Crystal record: Ge2LaNbO6 (R3)

This crystal was derived from Sn2BiNbO6 (R3; itself made from SnHfO3 by substitution) by replacing Sn by Ge, then replacing Bi by La.

How was it computed?
We optimised the atoms and lattice with plane-wave r2SCAN+rVV10 in our DFT code, keeping the symmetry. We then ran the hybrid HSE06 (our DFT code) on the result.

Computing times, on virtual CPUs of a shared Intel Xeon server
Method | k-points | One run
r2SCAN+rVV10 (our DFT code) | 7×7×7 | 4.7 min on 1 CPU
r2SCAN (our DFT code) | 7×7×7 | 2.4 min on 1 CPU
DD-RSH-CAM (our DFT code) | 4×4×4 | 4.6 min on 1 CPU
HSE06 (our DFT code) | 7×7×7 | 3.3 min on 6 CPUs
One run is the wall time to compute the 10-atom cell from scratch, at fixed geometry with those k-points, plus any analysis of its bands, orbitals and charges, which differs between methods. One run of DD-RSH-CAM (our DFT code) leaves out the run for its permittivity.

An atom moved by 0.8 Å as the cell relaxed, so its bonds may not be those that it was built with. The cell's proportions changed by 35% as it relaxed. A machine-learned potential finds that this structure, once disturbed, distorts and gains at least 57 meV per atom.

Where are the atoms?
The crystal is trigonal (R3). Its primitive cell in JSON:
{"lattice_angstrom": [[-5.8987, 0.0, 0.0], [2.9493, -5.1084, 0.0], [2.9493, 1.7028, 4.6629]], "species": ["O", "O", "O", "O", "O", "O", "Nb", "Ge", "Ge", "La"], "fractional": [[0.5055, 0.0084, 0.7518], [0.7434, 0.4971, 0.7518], [0.7172, 0.6261, 0.2693], [0.2547, 0.2463, 0.7518], [0.1782, 0.5521, 0.2693], [0.6432, 0.0911, 0.2693], [0.7197, 0.3599, 0.0796], [0.6951, 0.8475, 0.5426], [0.3114, 0.1557, 0.4671], [0.2317, 0.6158, 0.8475]]}

What does the calculation predict?
Method | Band gap (eV) | Formation energy (eV/atom) | Volume per atom (Å³) | Harmonic-mean electron mass (m_e)
r2SCAN+rVV10 | 2.68 | −2.348 | 14.05 | n/a
HSE06 | 3.46 | n/a | n/a | 2.707

In r2SCAN+rVV10 the valence edge is mainly O p and Ge s. VdW-DF2 in the program VASP disagrees on the volume per atom, giving 16.03 Å³.

What is known of its stability?
At 0 K, r2SCAN+rVV10 finds it unstable, with imaginary vibration at the zone centre (down to 53i cm⁻¹).